Computed properties of LiW2O6 (Fm-3m)

This crystal was modelled from NaW2O6 (Imm2) by replacing Na by Li.

How was it computed?
VASP relaxed the cell in PBEsol, with PBE PAW potentials (Li_sv, O, W_sv), a 520 eV cutoff, Gaussian smearing of 0.1 eV. A copy was also relaxed with the machine-learned potential PET-OMAD-S.

Computing times, on virtual CPUs of a shared server
Method | k-points | One run
PBEsol (VASP) | 8×8×8 | 3 min on 1 CPU
PET-OMAD-S | n/a | under 1 s on 1 CPU
One run is the wall time to compute the 9-atom cell from scratch, at fixed geometry with those k-points, plus any analysis of its bands, orbitals and charges, which differs between methods.

A machine-learned potential finds that this structure, once disturbed, distorts and gains at least 50 meV per atom. The density of states is a broadened average over interpolated bands, and can be 20% or more from the value at the Fermi level itself.

Where are the atoms?
Cubic, Fm-3m (No. 225), with a = 7.667 Å
O 24d (0, 1/4, 1/4)
Li 4b (0, 0, 1/2)
W 8c (1/4, 1/4, 1/4)

What does the calculation predict?
Property | Method and value
Formation energy (eV/atom) | PBEsol gives −2.215
Volume per atom (Å³) | PBEsol gives 12.52, PET-OMAD-S gives 12.51
Bulk modulus (GPa) | PET-OMAD-S gives 230
Density of states at E_F (states/eV per atom) | PBEsol gives 0.14

It has no band gap in PBEsol, and the states at the Fermi level are mainly W d.

What is known of its stability?
At 0 K, PET-OMAD-S finds it unstable, with imaginary vibration at the zone centre (down to 167i cm⁻¹).